Triclinic Ag2CdZn3AlGaS8 from first principles

This crystal was built from Ag2CdZn3Ga2S8 (P1) by replacing 50% of the Ga by Al in an ordered pattern.

Method
The geometry is from r2SCAN (our DFT code, 500 eV cutoff). Single-point runs followed with the hybrid HSE06 (VASP). Values from PBEsol (our DFT code) follow a separate relaxation.

Computing times, on virtual CPUs of a shared AMD EPYC server
Method | k-points | One run
r2SCAN (our DFT code) | 4×4×4 | 2.4 min on 1 CPU
PBEsol (our DFT code) | 4×4×4 | 1.8 min on 1 CPU
mBEEF (VASP) | 4×4×4 | not given
r2SCAN+SOC (our DFT code) | 4×4×4 | 2.2 min on 4 CPUs
B1WC (VASP) | 2×2×2 | not given
HSE06 (VASP) | 2×2×2 | not given
One run is the wall time to compute the 16-atom cell from scratch, at fixed geometry with those k-points, plus any analysis of its bands, orbitals and charges, which differs between methods.

The formation energy's elemental references include the S8 molecule.

Structure
The crystal is triclinic (P1). Its primitive cell in extended XYZ format, in Å:
16
Lattice="6.4182 0.0144 -0.0037 0.0068 6.6772 0.0021 -0.0074 -0.0251 7.9046" pbc="T T T"
S 2.242 6.423 3.978
S 2.308 3.351 6.101
S 2.518 3.348 1.859
S 2.56 0.098 0.001
S 5.426 2.342 7.8
S 5.515 5.699 2.107
S 5.516 5.481 5.818
S 5.713 2.085 4.092
Zn 3.18 5.601 1.976
Zn 3.164 5.535 5.953
Zn 6.388 3.32 5.943
Al 3.177 2.267 7.886
Ga 6.366 6.585 4.015
Ag 0.036 -0.022 7.865
Ag 3.172 2.124 4.029
Cd 6.404 3.33 2.006

Stability
At 0 K, r2SCAN finds no imaginary vibration at the zone centre.

Properties
Band gap (eV): r2SCAN gives 2.21, HSE06 gives 2.89, PBEsol gives 1.60
Formation energy (eV/atom): r2SCAN gives −0.866, PBEsol gives −0.709
Volume per atom (Å³): r2SCAN gives 21.17, PBEsol gives 20.66
Mean static permittivity: r2SCAN gives 8.5, PBEsol gives 9.1
Bulk modulus (GPa): PBEsol gives 73

In r2SCAN the gap is direct; the valence edge is mainly S p.